Relaxed structures: Ca3Pd4Al4

One point defect at a time was put into Ca3Pd4Al4: Al vacancy; Ca vacancy (site 2 of 2); Al-on-Pd antisite. The perfect cell has 33 atoms. Its lattice was held, and the atoms relaxed.

A neutral Al vacancy in Ca3Pd4Al4 (I-42m), 33-atom cell, relaxed in r2SCAN:
32
Lattice="0 7.7172 0 7.7172 0 0 3.8586 3.8586 -11.5739" pbc="T T T"
Ca 7.872 7.563 -11.5
Pd 5.492 9.942 -10.754
Al 4.977 4.68 -10.59
Al 10.755 10.457 -10.59
Pd 10.191 5.244 -10.153
Pd 6.171 6.336 -9.213
Pd 9.098 9.264 -9.213
Al 6.603 8.832 -8.819
Al 8.702 6.733 -8.693
Ca 7.535 3.944 -7.767
Ca 3.773 7.899 -7.767
Ca 3.654 4.063 -7.603
Al 6.616 6.831 -6.748
Al 8.604 8.818 -6.748
Pd 6.132 9.303 -6.275
Pd 9.132 6.303 -6.239
Pd 2.281 2.499 -5.218
Pd 5.218 5.436 -5.218
Al 4.714 3.003 -4.784
Al 2.728 4.99 -4.563
Ca 7.586 3.779 -3.92
Ca 7.851 7.584 -3.856
Ca 3.939 7.848 -3.92
Al 2.742 2.907 -2.687
Al 4.81 4.975 -2.687
Pd 5.303 2.415 -2.326
Pd 2.288 5.429 -2.051
Pd 1.64 0.993 -1.501
Pd 6.724 6.077 -1.501
Al 6.851 0.866 -1.058
Ca 0.207 3.687 -0.113
Ca 4.03 7.51 -0.113

A neutral Al vacancy in Ca3Pd4Al4 (I-42m), 33-atom cell, relaxed in PBEsol:
32
Lattice="0 7.6814 0 7.6814 0 0 3.8407 3.8407 -11.5159" pbc="T T T"
Ca 7.805 7.558 -11.446
Pd 5.442 9.921 -10.888
Al 4.978 4.66 -10.511
Al 10.703 10.385 -10.511
Pd 10.166 5.197 -10.096
Pd 6.138 6.345 -9.161
Pd 9.018 9.225 -9.161
Al 6.488 8.875 -8.85
Al 8.661 6.702 -8.678
Ca 7.535 3.949 -7.703
Ca 3.733 7.828 -7.703
Ca 3.669 4.012 -7.542
Al 6.566 6.811 -6.712
Al 8.552 8.797 -6.712
Pd 6.08 9.283 -6.297
Pd 9.075 6.287 -6.215
Pd 2.28 2.482 -5.173
Pd 5.199 5.401 -5.173
Al 4.714 2.968 -4.729
Al 2.721 4.96 -4.539
Ca 7.565 3.796 -3.886
Ca 7.778 7.584 -3.867
Ca 3.885 7.798 -3.886
Al 2.686 2.841 -2.628
Al 4.841 4.995 -2.628
Pd 5.266 2.415 -2.293
Pd 2.272 5.409 -2.059
Pd 1.63 0.816 -1.487
Pd 6.865 6.052 -1.487
Al 6.82 0.861 -1.06
Ca 0.187 3.637 -0.092
Ca 4.045 7.494 -0.092

A neutral Ca vacancy (site 2 of 2) in Ca3Pd4Al4 (I-42m), 33-atom cell, relaxed in r2SCAN:
{"group": "I222", "cell": {"a": 7.717, "b": 7.717, "c": 23.148}, "sites": [["Al", "8k", 0.1244, 0.13, 0.6236], ["Al", "8k", 0.1255, 0.1315, 0.2903], ["Al", "8k", 0.1493, 0.1202, 0.9595], ["Ca", "2c", 0, 0, 0.5], ["Ca", "2d", 0, 0.5, 0], ["Ca", "4i", 0, 0, 0.1658], ["Ca", "4j", 0, 0.5, 0.1767], ["Ca", "4j", 0, 0.5, 0.3555], ["Pd", "8k", 0.1682, 0.2002, 0.066], ["Pd", "8k", 0.1862, 0.1956, 0.7285], ["Pd", "8k", 0.2081, 0.1759, 0.395]]}

A neutral Ca vacancy (site 2 of 2) in Ca3Pd4Al4 (I-42m), 33-atom cell, relaxed in PBEsol:
{"group": "I222", "cell": {"a": 7.681, "b": 7.681, "c": 23.032}, "sites": [["Al", "8k", 0.1233, 0.1348, 0.6222], ["Al", "8k", 0.1281, 0.1312, 0.2897], ["Al", "8k", 0.1562, 0.1199, 0.9593], ["Ca", "2c", 0, 0, 0.5], ["Ca", "2d", 0, 0.5, 0], ["Ca", "4i", 0, 0, 0.1658], ["Ca", "4j", 0, 0.5, 0.175], ["Ca", "4j", 0, 0.5, 0.3502], ["Pd", "8k", 0.1613, 0.2008, 0.0661], ["Pd", "8k", 0.185, 0.1949, 0.7277], ["Pd", "8k", 0.2088, 0.1727, 0.3946]]}

A neutral Al-on-Pd antisite in Ca3Pd4Al4 (I-42m), 33-atom cell, relaxed in r2SCAN:
33
Lattice="0 7.7172 0 7.7172 0 0 3.8586 3.8586 -11.5739" pbc="T T T"
Ca 7.794 7.641 -11.555
Al 4.912 4.819 -10.6
Al 10.616 10.522 -10.6
Pd 5.35 10.084 -10.15
Al 10.093 5.341 -10.029
Pd 6.239 6.262 -9.166
Pd 9.173 9.195 -9.166
Al 6.715 8.719 -8.701
Al 8.642 6.793 -8.609
Ca 3.995 3.722 -7.689
Ca 7.769 3.891 -7.729
Ca 3.826 7.666 -7.729
Al 6.693 6.765 -6.72
Al 8.67 8.741 -6.72
Pd 6.207 9.228 -6.251
Pd 9.137 6.297 -6.161
Pd 2.379 2.398 -5.322
Pd 5.32 5.338 -5.322
Al 2.874 4.844 -4.859
Al 4.831 2.886 -4.798
Ca 7.706 3.9 -3.89
Ca 3.817 7.728 -3.89
Ca 7.667 7.768 -3.858
Al 2.864 2.903 -2.864
Al 4.814 4.853 -2.864
Pd 5.326 2.391 -2.384
Pd 2.361 5.356 -2.391
Pd 1.478 1.467 -1.487
Pd 6.25 6.239 -1.487
Al 6.735 0.982 -0.986
Al 0.953 6.764 -1.005
Ca 0.15 3.861 -0.101
Ca 3.856 7.567 -0.101

A neutral Al-on-Pd antisite in Ca3Pd4Al4 (I-42m), 33-atom cell, relaxed in PBEsol:
33
Lattice="0 7.6814 0 7.6814 0 0 3.8407 3.8407 -11.5159" pbc="T T T"
Ca 7.737 7.625 -11.495
Al 4.908 4.799 -10.543
Al 10.563 10.455 -10.543
Pd 5.322 10.041 -10.116
Al 10.05 5.313 -9.98
Pd 6.201 6.25 -9.109
Pd 9.113 9.162 -9.109
Al 6.668 8.695 -8.661
Al 8.598 6.765 -8.575
Ca 3.976 3.705 -7.651
Ca 7.724 3.885 -7.687
Ca 3.797 7.639 -7.687
Al 6.644 6.732 -6.673
Al 8.631 8.719 -6.673
Pd 6.18 9.183 -6.228
Pd 9.083 6.28 -6.14
Pd 2.391 2.385 -5.289
Pd 5.297 5.291 -5.289
Al 2.854 4.828 -4.855
Al 4.824 2.857 -4.77
Ca 7.675 3.871 -3.868
Ca 3.811 7.687 -3.868
Ca 7.641 7.722 -3.839
Al 2.844 2.877 -2.842
Al 4.804 4.837 -2.842
Pd 5.291 2.39 -2.356
Pd 2.361 5.32 -2.402
Pd 1.471 1.445 -1.473
Pd 6.236 6.21 -1.473
Al 6.707 0.974 -0.998
Al 0.969 6.713 -1.015
Ca 0.135 3.834 -0.102
Ca 3.847 7.546 -0.102
